Relaxed structures: CdHgSTe

The amount of V in strained CdHgSTe was varied, by putting it in place of one Cd atom in cells of 36 and 16 atoms. In each cell the atoms and the lattice normal to the strained plane relaxed.

CdHgSTe (P3m1), under +0.8% of biaxial strain in the (0001) plane (on the ordered crystal's own axes), relaxed in r2SCAN (VASP):
{"group": "P3m1", "cell": {"a": 4.408, "c": 7.248}, "sites": [["Cd", "1a", 0, 0, 0.9744], ["Hg", "1c", "2/3", "1/3", 0.5203], ["S", "1a", 0, 0, 0.6247], ["Te", "1c", "2/3", "1/3", 0.1306]]}

CdHgSTe (P3m1), under +0.8% of biaxial strain in the (0001) plane (on the ordered crystal's own axes), relaxed in LDA (CP2K):
{"group": "P3m1", "cell": {"a": 4.408, "c": 7.028}, "sites": [["Cd", "1a", 0, 0, 0.9771], ["Hg", "1c", "2/3", "1/3", 0.5258], ["S", "1a", 0, 0, 0.6197], ["Te", "1c", "2/3", "1/3", 0.1274]]}

V substituting for Cd in CdHgSTe (P3m1), under +0.8% of biaxial strain in the (0001) plane (on the ordered crystal's own axes), 11.1% V, spin-polarized, relaxed in PBEsol (Quantum ESPRESSO):
{"group": "R3m", "cell": {"a": 13.223, "c": 21.283}, "sites": [["Cd", "3a", 0, 0, 0.4357], ["Cd", "3a", 0, 0, 0.7685], ["Cd", "18c", 0.0013, 0.334, 0.7698], ["Hg", "9b", 0.1052, 0.5526, 0.6213], ["Hg", "9b", 0.1102, 0.2203, 0.2865], ["Hg", "9b", 0.1111, 0.5555, 0.287], ["S", "3a", 0, 0, 0.3175], ["S", "3a", 0, 0, 0.6506], ["S", "3a", 0, 0, 0.992], ["S", "18c", 0.0014, 0.3338, 0.3178], ["Te", "9b", 0.1036, 0.2071, 0.1503], ["Te", "9b", 0.1106, 0.2212, 0.8218], ["Te", "9b", 0.1111, 0.5555, 0.1537], ["V", "3a", 0, 0, 0.0983]]}

V substituting for Cd in CdHgSTe (P3m1), under +0.8% of biaxial strain in the (0001) plane (on the ordered crystal's own axes), 11.1% V, spin-polarized, relaxed in LDA (CP2K):
{"group": "R3m", "cell": {"a": 13.223, "c": 20.96}, "sites": [["Cd", "3a", 0, 0, 0.4366], ["Cd", "3a", 0, 0, 0.7695], ["Cd", "18c", 0.001, 0.3338, 0.7705], ["Hg", "9b", 0.1051, 0.5525, 0.6219], ["Hg", "9b", 0.1101, 0.2202, 0.2864], ["Hg", "9b", 0.1111, 0.2222, 0.621], ["S", "3a", 0, 0, 0.317], ["S", "3a", 0, 0, 0.6501], ["S", "3a", 0, 0, 0.9912], ["S", "18c", 0.0015, 0.3337, 0.3171], ["Te", "9b", 0.1035, 0.2069, 0.1495], ["Te", "9b", 0.1107, 0.2214, 0.8215], ["Te", "9b", 0.1111, 0.2221, 0.4869], ["V", "3a", 0, 0, 0.0983]]}

V substituting for Cd in CdHgSTe (P3m1), under +0.8% of biaxial strain in the (0001) plane (on the ordered crystal's own axes), 25% V, spin-polarized, relaxed in PBEsol (Quantum ESPRESSO):
16
Lattice="-4.4077 0.0281 7.0431 4.4077 0.0281 7.0431 4.4077 7.6344 0.0291" pbc="T T T"
S 2.204 1.281 2.669
S 4.436 5.103 2.691
Hg 2.204 6.303 3.232
Hg 0.053 2.576 3.348
Te 2.204 6.41 6.077
Te 0.137 2.485 6.224
Te 4.27 2.485 6.224
Te 6.612 6.537 6.262
Cd -2.204 1.292 7.201
Cd 0.034 5.117 7.21
Cd 4.374 5.117 7.21
V 2.204 1.295 7.357
S 2.204 1.329 9.616
S 4.379 5.132 9.734
Hg -0.053 2.604 10.391
Hg 2.204 6.43 10.433

V substituting for Cd in CdHgSTe (P3m1), under +0.8% of biaxial strain in the (0001) plane (on the ordered crystal's own axes), 25% V, spin-polarized, relaxed in r2SCAN (VASP):
16
Lattice="-4.4077 0.0561 7.1839 4.4077 0.0561 7.1839 4.4077 7.6345 0.0595" pbc="T T T"
S 2.204 1.289 2.669
S 4.41 5.124 2.709
Hg 2.204 6.392 3.386
Hg 0.098 2.614 3.498
Te 2.204 6.425 6.225
Te 0.153 2.5 6.34
Te 4.255 2.5 6.34
Te 6.612 6.519 6.332
Cd -2.204 1.332 7.313
Cd 0.015 5.119 7.35
Cd 4.393 5.119 7.35
V 2.204 1.253 7.572
S 2.204 1.438 9.904
S 4.405 5.18 9.892
Hg -0.098 2.67 10.682
Hg 2.204 6.439 10.674

V substituting for Cd in CdHgSTe (P3m1), under +0.8% of biaxial strain in the (0001) plane (on the ordered crystal's own axes), 25% V, spin-polarized, relaxed in LDA (CP2K):
16
Lattice="-4.4077 0.034 6.9264 4.4077 0.034 6.9264 4.4077 7.6344 0.0351" pbc="T T T"
S 2.204 1.283 2.635
S 4.433 5.109 2.665
Hg 2.204 6.324 3.169
Hg 0.059 2.582 3.288
Te 2.204 6.413 5.988
Te 0.144 2.485 6.137
Te 4.264 2.485 6.137
Te 6.612 6.537 6.172
Cd -2.204 1.3 7.058
Cd 0.032 5.116 7.076
Cd 4.376 5.116 7.076
V 2.204 1.289 7.237
S 2.204 1.352 9.48
S 4.383 5.143 9.592
Hg -0.059 2.616 10.215
Hg 2.204 6.436 10.251
